Relaxed structures: MgIn2Se4

In MgIn2Se4, one Se atom in 20 was replaced by Te or I. All runs used one cell of 35 atoms, in which the atoms and the lattice relaxed.

MgIn2Se4 (I-4), relaxed in HISS (our DFT code):
{"group": "I-4", "cell": {"a": 5.873, "c": 11.583}, "sites": [["In", "2b", 0, 0, 0.5], ["In", "2d", 0, 0.5, 0.75], ["Mg", "2a", 0, 0, 0], ["Se", "8g", 0.2363, 0.7365, 0.3679]]}

Te substituting for Se in MgIn2Se4 (I-4), 1 in 20, relaxed in r2SCAN (our DFT code):
35
Lattice="8.8944 -2.9618 5.8608 2.956 8.863 5.8628 -2.9383 -8.8522 5.8375" pbc="T T T"
In 2.934 -0.013 2.943
Se -1.388 -4.31 4.296
Se 1.402 -1.604 4.317
Se 4.507 1.562 4.303
In 0.004 -5.88 5.835
Mg 2.981 -2.988 5.821
In 5.911 -0.012 5.834
In 0.068 -0.026 5.913
Mg 2.976 2.944 5.878
Se -1.548 -7.31 7.363
Se 1.598 -4.525 7.389
Se 7.495 -4.534 7.373
Se 4.327 -1.411 7.359
Se 7.477 1.406 7.367
Se 4.35 4.519 7.412
Se 1.624 1.395 7.459
In 5.894 -2.983 8.731
In 0.045 -2.962 8.782
In 5.921 2.949 8.776
Se 4.39 -10.432 10.145
Te 7.593 -1.258 10.089
Se 7.505 4.496 10.149
Se 4.36 -4.529 10.164
Se 1.592 -1.376 10.154
Se 4.354 1.401 10.171
Se 10.319 1.355 10.177
Mg 5.954 -5.883 11.697
In 2.986 -2.939 11.706
In 8.899 2.926 11.695
Mg 5.864 0.098 11.81
Se 7.352 -4.37 13.282
Se 4.54 -1.557 13.281
Se 7.34 1.6 13.311
In 8.914 0.004 14.645
Mg 8.906 -2.96 17.547

Te substituting for Se in MgIn2Se4 (I-4), 1 in 20, relaxed in PBEsol (our DFT code):
35
Lattice="8.7766 -2.9213 5.8078 2.918 8.7413 5.8078 -2.9006 -8.7326 5.7858" pbc="T T T"
In 2.893 -0.014 2.917
Se -1.324 -4.213 4.217
Se 1.336 -1.622 4.24
Se 4.488 1.58 4.223
In 0.005 -5.804 5.78
Mg 2.941 -2.948 5.768
In 5.832 -0.013 5.779
Mg 2.936 2.901 5.826
In 0.065 -0.025 5.859
Se -1.569 -7.166 7.336
Se 7.434 -4.512 7.347
Se 4.228 -1.348 7.33
Se 7.418 1.345 7.334
Se 4.289 -7.118 7.424
Se 1.616 -4.51 7.359
Se 1.643 1.33 7.43
Se 4.253 4.498 7.383
In 0.045 -2.924 8.703
In 5.815 -2.938 8.654
In 5.843 2.909 8.696
Se 4.288 -10.331 10.013
Se 4.257 -4.507 10.032
Se 1.614 -1.319 10.024
Te 7.534 -1.199 9.964
Se 4.258 1.337 10.038
Se 10.14 1.293 10.045
Se 7.451 4.473 10.017
Mg 5.877 -5.801 11.588
In 2.946 -2.901 11.6
In 8.781 2.885 11.589
Mg 5.787 0.095 11.706
Se 7.216 -4.27 13.202
Se 4.518 -1.581 13.199
In 8.798 0.002 14.511
Mg 8.787 -2.921 17.387

Te substituting for Se in MgIn2Se4 (I-4), 1 in 20, relaxed in HISS (our DFT code):
35
Lattice="8.8748 -2.9534 5.8262 2.9489 8.8378 5.829 -2.9288 -8.825 5.7995" pbc="T T T"
In 2.929 -0.013 2.925
Se -1.391 -4.321 4.278
Se 1.409 -1.575 4.3
Se 4.488 1.536 4.283
In 0.005 -5.865 5.8
Mg 2.975 -2.98 5.787
In 5.898 -0.011 5.799
Mg 2.97 2.936 5.843
In 0.07 -0.021 5.877
Se -1.521 -7.297 7.311
Se 1.571 -4.505 7.338
Se 7.456 -4.511 7.322
Se 4.341 -1.415 7.308
Se 7.436 1.408 7.318
Se 1.6 1.399 7.409
Se 4.364 4.497 7.361
In 0.043 -2.955 8.727
In 5.886 -2.968 8.678
In 5.907 2.941 8.724
Te 7.578 -1.267 10.031
Se 4.391 -10.378 10.089
Se 4.366 -4.489 10.108
Se 1.579 -1.396 10.097
Se 4.353 1.42 10.116
Se 10.3 1.371 10.125
Se 7.478 4.46 10.095
Mg 5.943 -5.866 11.627
In 2.981 -2.929 11.632
In 8.878 2.92 11.626
Mg 5.855 0.098 11.737
Se 7.361 -4.363 13.194
Se 4.509 -1.542 13.19
Se 7.347 1.587 13.225
In 8.897 0.005 14.557
Mg 8.889 -2.95 17.44

I substituting for Se in MgIn2Se4 (I-4), 1 in 20, relaxed in r2SCAN (our DFT code):
35
Lattice="8.8599 -2.9647 5.9496 2.9428 8.855 5.9458 -2.9186 -8.8467 5.9207" pbc="T T T"
In 2.916 0.043 2.979
Se 1.335 -1.571 4.314
Se 4.505 1.621 4.314
Se 1.433 4.261 4.316
Se -1.38 -4.273 4.402
Mg 2.959 -2.972 5.798
In -0.006 -5.871 5.926
In 5.861 0.015 5.878
Mg 3.005 2.983 5.938
In 0.283 -0.14 6.187
Se 4.201 -1.336 7.349
Se -1.571 -7.307 7.44
Se 7.543 -4.588 7.388
Se 1.628 -4.503 7.431
Se 7.429 1.331 7.517
Se 1.697 1.472 7.612
Se 4.291 4.53 7.575
In 5.691 -3.133 8.694
In 0.101 -2.997 8.922
In 5.881 2.922 8.888
Se 4.383 -10.397 10.274
Se 1.639 -1.397 10.287
Se 4.336 1.383 10.348
Se 7.484 4.468 10.254
I 7.542 -1.346 10.44
Se 4.29 -4.608 10.453
Mg 0.029 -0.007 11.787
In 8.919 2.909 11.79
In 2.959 -2.95 11.925
Mg 5.925 -5.913 11.952
Mg 5.795 0.188 12.081
Se 7.367 -4.371 13.518
Se 4.518 -1.535 13.49
Se 7.355 1.657 13.481
In 8.883 0.056 14.875

I substituting for Se in MgIn2Se4 (I-4), 1 in 20, relaxed in PBEsol (our DFT code):
35
Lattice="8.7174 -2.9098 5.8922 2.9014 8.7095 5.8889 -2.8805 -8.7024 5.867" pbc="T T T"
In 2.89 0.032 2.956
Se 1.274 -1.605 4.236
Se -1.309 -4.16 4.308
Mg 2.913 -2.923 5.77
In 5.783 0.014 5.845
In -0.009 -5.77 5.87
Mg 2.961 2.937 5.882
In 0.265 -0.152 6.103
Se -1.587 -7.137 7.421
Se 7.464 -4.557 7.391
Se 1.641 -4.482 7.415
Se 4.103 -1.27 7.362
Se 4.283 -7.034 7.501
Se 7.37 1.285 7.482
Se 4.18 4.528 7.528
Se 1.716 1.382 7.562
In 5.599 -3.091 8.614
In 0.081 -2.936 8.836
In 5.795 2.903 8.804
Se 4.249 -10.281 10.15
Se 1.622 -7.07 10.118
Se 10.077 1.246 10.139
Se 7.429 4.462 10.13
Se 1.646 -1.311 10.15
Se 4.215 1.326 10.193
Se 4.151 -4.58 10.28
I 7.438 -1.296 10.273
Mg 0.024 -0.003 11.698
In 8.77 2.866 11.694
Mg 5.829 -5.804 11.817
In 2.906 -2.887 11.795
Mg 5.683 0.19 11.952
Se 7.185 -4.234 13.417
Se 4.502 -1.572 13.388
In 8.739 0.041 14.731

I substituting for Se in MgIn2Se4 (I-4), 1 in 20, relaxed in LDA (CP2K):
35
Lattice="8.6157 -2.8739 5.832 2.868 8.6084 5.8311 -2.8552 -8.6028 5.8156" pbc="T T T"
In 2.858 0.024 2.93
Se -1.262 -4.091 4.23
Se 1.229 -1.619 4.176
Mg 2.873 -2.885 5.727
In -0.011 -5.701 5.811
In 5.727 0.009 5.796
Mg 2.929 2.906 5.829
In 0.233 -0.158 6.028
Se 4.048 -1.233 7.334
Se -1.593 -7.02 7.38
Se 1.637 -4.459 7.374
Se 7.393 -4.527 7.356
Se 7.321 1.253 7.421
Se 4.2 -6.924 7.452
Se 1.705 1.33 7.494
Se 4.118 4.51 7.468
In 5.531 -3.064 8.536
In 5.734 2.872 8.72
In 0.067 -2.893 8.755
Se 4.157 -10.197 10.033
Se 1.625 -6.975 10.015
Se 1.645 -1.263 10.038
Se 9.932 1.22 10.026
Se 7.371 4.446 10.016
Se 4.068 -4.553 10.149
I 7.357 -1.262 10.125
Se 4.131 1.286 10.065
Mg 0.014 0.001 11.603
In 8.658 2.836 11.587
Mg 5.775 -5.736 11.688
In 2.873 -2.847 11.677
Mg 5.595 0.193 11.84
Se 7.056 -4.148 13.309
Se 4.477 -1.588 13.284
In 8.627 0.029 14.587
